Relaxed structures: Hg3SiS2F6

In Hg3SiS2F6, every Hg atom was replaced by Mg, Zn or Cd. Each began in the structure of Hg3SiS2F6, and the atoms and the lattice relaxed within its symmetry.

Hg3SiS2F6 (P-3m1), unstable to distortion according to a learned potential, relaxed in HSE06+D3 (VASP):
{"group": "P-3m1", "cell": {"a": 7.352, "c": 4.635}, "sites": [["F", "6i", 0.1096, 0.2192, 0.7087], ["Hg", "3e", 0, 0.5, 0], ["S", "2d", "1/3", "2/3", 0.7802], ["Si", "1b", 0, 0, 0.5]]}

Hg3SiS2F6 (P-3m1), unstable to distortion according to a learned potential, relaxed in rev-vdW-DF2 (VASP):
{"group": "P-3m1", "cell": {"a": 7.348, "c": 4.55}, "sites": [["F", "6i", 0.111, 0.222, 0.7147], ["Hg", "3e", 0, 0.5, 0], ["S", "2d", "1/3", "2/3", 0.7602], ["Si", "1b", 0, 0, 0.5]]}

Hg3SiS2F6 (P-3m1), unstable to distortion according to a learned potential, relaxed in r2SCAN+D3(BJ) (VASP):
{"group": "P-3m1", "cell": {"a": 7.307, "c": 4.455}, "sites": [["F", "6i", 0.1105, 0.221, 0.7168], ["Hg", "3e", 0, 0.5, 0], ["S", "2d", "1/3", "2/3", 0.7603], ["Si", "1b", 0, 0, 0.5]]}

Mg3SiS2F6 (P-3m1), unstable to distortion according to a learned potential, relaxed in rev-vdW-DF2 (VASP):
{"group": "P-3m1", "cell": {"a": 6.663, "c": 4.129}, "sites": [["F", "6i", 0.1235, 0.247, 0.7376], ["Mg", "3e", 0, 0.5, 0], ["S", "2d", "1/3", "2/3", 0.3237], ["Si", "1b", 0, 0, 0.5]]}

Mg3SiS2F6 (P-3m1), unstable to distortion according to a learned potential, relaxed in r2SCAN+D3(BJ) (VASP):
{"group": "P-3m1", "cell": {"a": 6.606, "c": 4.068}, "sites": [["F", "6i", 0.1231, 0.2462, 0.7388], ["Mg", "3e", 0, 0.5, 0], ["S", "2d", "1/3", "2/3", 0.3281], ["Si", "1b", 0, 0, 0.5]]}

Zn3SiS2F6 (P-3m1), unstable to distortion according to a learned potential, relaxed in rev-vdW-DF2 (VASP):
{"group": "P-3m1", "cell": {"a": 7.11, "c": 4.417}, "sites": [["F", "6i", 0.1145, 0.2289, 0.7215], ["S", "2d", "1/3", "2/3", 0.8257], ["Si", "1b", 0, 0, 0.5], ["Zn", "3e", 0, 0.5, 0]]}

Zn3SiS2F6 (P-3m1), unstable to distortion according to a learned potential, relaxed in r2SCAN+D3(BJ) (VASP):
{"group": "P-3m1", "cell": {"a": 7.069, "c": 4.317}, "sites": [["F", "6i", 0.1141, 0.2281, 0.7239], ["S", "2d", "1/3", "2/3", 0.8291], ["Si", "1b", 0, 0, 0.5], ["Zn", "3e", 0, 0.5, 0]]}

Cd3SiS2F6 (P-3m1), unstable to distortion according to a learned potential, relaxed in rev-vdW-DF2 (VASP):
{"group": "P-3m1", "cell": {"a": 7.376, "c": 4.303}, "sites": [["Cd", "3e", 0, 0.5, 0], ["F", "6i", 0.1109, 0.2218, 0.7254], ["S", "2d", "1/3", "2/3", 0.7368], ["Si", "1b", 0, 0, 0.5]]}

Cd3SiS2F6 (P-3m1), unstable to distortion according to a learned potential, relaxed in r2SCAN+D3(BJ) (VASP):
{"group": "P-3m1", "cell": {"a": 7.316, "c": 4.185}, "sites": [["Cd", "3e", 0, 0.5, 0], ["F", "6i", 0.1107, 0.2214, 0.7286], ["S", "2d", "1/3", "2/3", 0.7242], ["Si", "1b", 0, 0, 0.5]]}

Cd3SiS2F6 (P-3m1), held on the lattice of Hg3SiS2F6, relaxed in HSE06+D3 (VASP):
{"group": "P-3m1", "cell": {"a": 7.351, "c": 4.635}, "sites": [["Cd", "3e", 0, 0.5, 0], ["F", "6i", 0.1093, 0.2186, 0.7103], ["S", "2d", "1/3", "2/3", 0.7706], ["Si", "1b", 0, 0, 0.5]]}

Cd3SiS2F6 (P-3m1), held on the lattice of Hg3SiS2F6, relaxed in rev-vdW-DF2 (VASP):
{"group": "P-3m1", "cell": {"a": 7.348, "c": 4.55}, "sites": [["Cd", "3e", 0, 0.5, 0], ["F", "6i", 0.1107, 0.2214, 0.7165], ["S", "2d", "1/3", "2/3", 0.7535], ["Si", "1b", 0, 0, 0.5]]}

Cd3SiS2F6 (P-3m1), held on the lattice of Hg3SiS2F6, relaxed in r2SCAN+D3(BJ) (VASP):
{"group": "P-3m1", "cell": {"a": 7.307, "c": 4.455}, "sites": [["Cd", "3e", 0, 0.5, 0], ["F", "6i", 0.1102, 0.2203, 0.7189], ["S", "2d", "1/3", "2/3", 0.748], ["Si", "1b", 0, 0, 0.5]]}
